Relaxed structures: Ag2BiO3

In Ag2BiO3, one Ag atom in 8 (site 1 of 4) was replaced by Ni, Pd or Hg. All runs used one cell of 24 atoms, in which the atoms and the lattice relaxed.

Ag2BiO3 (Pc), relaxed in r2SCAN+D3(BJ):
{"group": "Pc", "cell": {"a": 6.011, "b": 6.298, "c": 11.244, "beta": 122.27}, "sites": [["Ag", "2a", 0.2491, 0.2512, 0.5033], ["Ag", "2a", 0.7168, 0.0059, 0.7465], ["Ag", "2a", 0.7555, 0.2483, 0.5037], ["Ag", "2a", 0.7726, 0.4936, 0.7462], ["Bi", "2a", 0.1021, 0.2502, 0.1035], ["Bi", "2a", 0.3912, 0.2502, 0.8925], ["O", "2a", 0.1171, 0.0658, 0.9445], ["O", "2a", 0.1473, 0.4609, 0.258], ["O", "2a", 0.365, 0.039, 0.2576], ["O", "2a", 0.3672, 0.4288, 0.0661], ["O", "2a", 0.7623, 0.0716, 0.0662], ["O", "2a", 0.7695, 0.435, 0.9448]]}

Pd substituting for Ag (site 1 of 4) in Ag2BiO3 (Pc), 1 in 8, relaxed in PBEsol:
24
Lattice="5.9791 0.0966 -0.2398 0.1009 6.1817 0.1292 -0.078 0.201 9.736" pbc="T T T"
O 5.03 0.445 0.237
O 1.131 2.718 0.652
Bi 3.071 1.425 0.949
O 2.25 5.414 1.861
Ag 5.845 3.038 2.14
Ag 0.273 6.088 2.582
O 3.884 2.644 3.014
Bi 3.01 4.62 3.81
O 4.862 6.108 3.994
O 1.084 3.631 4.3
Pd 4.48 1.718 4.694
Ag 1.49 1.67 4.813
O 4.198 3.509 5.522
O 1.996 5.89 5.456
Bi 0.071 4.9 5.946
O 5.075 0.791 6.373
Ag 3.113 0.399 7.246
Ag 2.808 3.433 7.174
O 0.83 4.108 7.894
Bi 5.888 2.011 8.437
O 1.848 0.622 8.974
O 3.929 2.991 9.15
Ag 4.491 4.909 9.626
Ag 1.501 4.861 9.746

Pd substituting for Ag (site 1 of 4) in Ag2BiO3 (Pc), 1 in 8, relaxed in r2SCAN+D3(BJ):
24
Lattice="5.957 0.1069 -0.2315 0.1125 6.2168 0.1715 -0.0653 0.2685 9.7257" pbc="T T T"
O 5.02 0.467 0.215
O 1.109 2.697 0.641
Bi 3.058 1.447 0.952
O 2.313 5.388 1.944
Ag 5.856 3.098 2.191
Ag 0.304 6.153 2.591
O 3.843 2.746 3.054
Bi 3.026 4.671 3.855
O 4.824 6.171 4.019
O 1.102 3.716 4.35
Pd 4.472 1.767 4.705
Ag 1.494 1.714 4.821
O 1.996 5.929 5.464
O 4.233 3.581 5.562
Bi 0.073 4.974 5.958
O 5.102 0.788 6.357
Ag 3.088 0.438 7.219
Ag 2.796 3.493 7.222
O 0.786 4.26 7.868
Bi 5.886 2.09 8.458
O 1.877 0.733 9
O 3.924 3.071 9.195
Ag 4.496 5.011 9.654
Ag 1.517 4.958 9.769

Hg substituting for Ag (site 1 of 4) in Ag2BiO3 (Pc), 1 in 8, relaxed in PBEsol (doubtful):
24
Lattice="6.1064 -0.0147 -0.1241 -0.0151 6.2106 0.0092 0.1025 0.0135 9.7059" pbc="T T T"
O 5.052 0.396 0.466
O 1.14 2.689 0.564
Bi 3.088 1.513 0.913
Ag 5.947 3.159 2.204
O 2.382 6.079 2.185
O 3.769 2.919 2.434
Ag 0.224 6.198 2.455
Bi 3.029 4.618 3.723
O 5.005 5.879 4.117
O 1.086 3.507 4.204
Ag 1.552 1.571 4.795
Hg 4.62 1.558 4.766
O 4.233 3.447 5.415
O 2.031 5.86 5.393
Bi 0.108 4.697 5.91
O 5.45 0.239 7.105
O 0.789 3.004 7.276
Ag 2.952 3.175 7.289
Ag 3.275 6.163 7.262
Bi 0.099 1.586 8.699
O 1.937 0.424 8.96
O 4.372 2.722 8.968
Ag 1.624 4.666 9.631
Ag 4.748 4.677 9.554

Hg substituting for Ag (site 1 of 4) in Ag2BiO3 (Pc), 1 in 8, relaxed in r2SCAN+D3(BJ):
24
Lattice="6.1053 -0.0152 -0.0894 -0.0151 6.2516 0.028 0.1568 0.0432 9.6676" pbc="T T T"
O 5.065 0.433 0.491
O 1.104 2.696 0.556
Bi 3.081 1.535 0.919
O 2.433 6.138 2.219
Ag 5.943 3.18 2.29
O 3.724 2.979 2.397
Ag 0.244 6.242 2.452
Bi 3.048 4.656 3.739
O 1.1 3.562 4.23
O 5.03 5.915 4.175
Ag 1.569 1.591 4.826
Hg 4.648 1.56 4.769
O 4.265 3.453 5.385
O 2.048 5.879 5.405
Bi 0.133 4.726 5.919
O 5.504 0.317 7.153
O 0.855 2.97 7.234
Ag 3.325 6.236 7.233
Ag 3.022 3.223 7.298
Bi 0.157 1.63 8.681
O 1.961 0.476 8.924
O 4.47 2.775 8.955
Ag 1.665 4.733 9.612
Ag 4.808 4.758 9.557
